Relaxed structures: TaNbB2

The Nb and Ta atoms of TaNbB2 were arranged in different patterns on the sites that they share. All patterns used one cell of 16 atoms with 8 of these sites, and the atoms and the lattice relaxed.

TaNbB2 (Pm), relaxed in PBEsol (GPAW):
{"group": "Pm", "cell": {"a": 3.271, "b": 3.147, "c": 4.629, "beta": 110.68}, "sites": [["B", "1a", 0.4405, 0, 0.8808], ["B", "1b", 0.5594, 0.5, 0.1191], ["Nb", "1b", 0.8547, 0.5, 0.7089], ["Ta", "1a", 0.1454, 0, 0.2913]]}

TaNbB2 (P21/m), P21/m order with 60% unlike pairs, relaxed in PBEsol (GPAW):
{"group": "P2_1/m", "cell": {"a": 4.629, "b": 3.147, "c": 6.542, "beta": 110.69}, "sites": [["B", "2e", 0.3809, 0.75, 0.4702], ["B", "2e", 0.381, 0.75, 0.9704], ["Nb", "2e", 0.2083, 0.25, 0.6771], ["Ta", "2e", 0.2094, 0.25, 0.1775]]}

TaNbB2 (P21/m), P21/m order with 40% unlike pairs, relaxed in PBEsol (GPAW):
{"group": "P2_1/m", "cell": {"a": 4.629, "b": 3.147, "c": 6.542, "beta": 110.69}, "sites": [["B", "2e", 0.1178, 0.25, 0.7789], ["B", "2e", 0.1203, 0.25, 0.2805], ["Nb", "2e", 0.2908, 0.75, 0.0725], ["Ta", "2e", 0.2917, 0.75, 0.5732]]}
